Relaxed structures: K2ThCu2S4

Biaxial strain was applied to K2ThCu2S4 in the (100) plane. Positive strain is tensile. The atoms and the rest of the lattice relaxed, so that the only stress is the imposed one.

K2ThCu2S4 (C2/m), relaxed in r2SCAN:
{"group": "C2/m", "cell": {"a": 14.534, "b": 4.013, "c": 7.617, "beta": 110.19}, "sites": [["Cu", "4i", 0.1816, 0.5, 0.988], ["K", "4i", 0.1378, 0, 0.566], ["S", "4i", 0.0233, 0.5, 0.7624], ["S", "4i", 0.2028, 0, 0.1729], ["Th", "2a", 0, 0, 0]]}

K2ThCu2S4 (C2/m), +0.5% biaxial strain in the (100) plane, relaxed in r2SCAN:
{"group": "C2/m", "cell": {"a": 14.521, "b": 4.033, "c": 7.656, "beta": 110.46}, "sites": [["Cu", "4i", 0.1815, 0.5, 0.988], ["K", "4i", 0.1375, 0, 0.5671], ["S", "4i", 0.0225, 0.5, 0.7635], ["S", "4i", 0.2033, 0, 0.172], ["Th", "2a", 0, 0, 0]]}

K2ThCu2S4 (C2/m), +0.5% biaxial strain in the (100) plane, relaxed in PBEsol:
{"group": "C2/m", "cell": {"a": 14.339, "b": 3.981, "c": 7.565, "beta": 110.18}, "sites": [["Cu", "4i", 0.1805, 0.5, 0.9883], ["K", "4i", 0.1376, 0, 0.5675], ["S", "4i", 0.0225, 0.5, 0.7615], ["S", "4i", 0.2037, 0, 0.1722], ["Th", "2a", 0, 0, 0]]}

K2ThCu2S4 (C2/m), +1% biaxial strain in the (100) plane, relaxed in r2SCAN:
{"group": "C2/m", "cell": {"a": 14.51, "b": 4.053, "c": 7.694, "beta": 110.74}, "sites": [["Cu", "4i", 0.1814, 0.5, 0.9879], ["K", "4i", 0.1373, 0, 0.5682], ["S", "4i", 0.0217, 0.5, 0.7645], ["S", "4i", 0.2037, 0, 0.1711], ["Th", "2a", 0, 0, 0]]}

K2ThCu2S4 (C2/m), +1% biaxial strain in the (100) plane, relaxed in PBEsol:
{"group": "C2/m", "cell": {"a": 14.328, "b": 4.0, "c": 7.603, "beta": 110.46}, "sites": [["Cu", "4i", 0.1804, 0.5, 0.9883], ["K", "4i", 0.1374, 0, 0.5686], ["S", "4i", 0.0217, 0.5, 0.7626], ["S", "4i", 0.2042, 0, 0.1713], ["Th", "2a", 0, 0, 0]]}

K2ThCu2S4 (C2/m), +1.5% biaxial strain in the (100) plane, relaxed in r2SCAN:
{"group": "C2/m", "cell": {"a": 14.501, "b": 4.073, "c": 7.732, "beta": 111.04}, "sites": [["Cu", "4i", 0.1813, 0.5, 0.9877], ["K", "4i", 0.1371, 0, 0.5694], ["S", "4i", 0.0207, 0.5, 0.7654], ["S", "4i", 0.2042, 0, 0.1701], ["Th", "2a", 0, 0, 0]]}

K2ThCu2S4 (C2/m), +1.5% biaxial strain in the (100) plane, relaxed in PBEsol:
{"group": "C2/m", "cell": {"a": 14.319, "b": 4.02, "c": 7.641, "beta": 110.74}, "sites": [["Cu", "4i", 0.1802, 0.5, 0.9883], ["K", "4i", 0.1372, 0, 0.5699], ["S", "4i", 0.0208, 0.5, 0.7637], ["S", "4i", 0.2047, 0, 0.1703], ["Th", "2a", 0, 0, 0]]}

K2ThCu2S4 (C2/m), +1.5% biaxial strain in the (100) plane, other dimensions held, relaxed in r2SCAN:
{"group": "C2/m", "cell": {"a": 14.559, "b": 4.073, "c": 7.732, "beta": 110.47}, "sites": [["Cu", "4i", 0.1813, 0.5, 0.9877], ["K", "4i", 0.1378, 0, 0.5703], ["S", "4i", 0.0221, 0.5, 0.7664], ["S", "4i", 0.2031, 0, 0.1691], ["Th", "2a", 0, 0, 0]]}

K2ThCu2S4 (C2/m), +1.5% biaxial strain in the (100) plane, other dimensions held, relaxed in PBEsol:
{"group": "C2/m", "cell": {"a": 14.377, "b": 4.02, "c": 7.641, "beta": 110.2}, "sites": [["Cu", "4i", 0.1802, 0.5, 0.9882], ["K", "4i", 0.1379, 0, 0.5709], ["S", "4i", 0.0221, 0.5, 0.7646], ["S", "4i", 0.2035, 0, 0.1693], ["Th", "2a", 0, 0, 0]]}
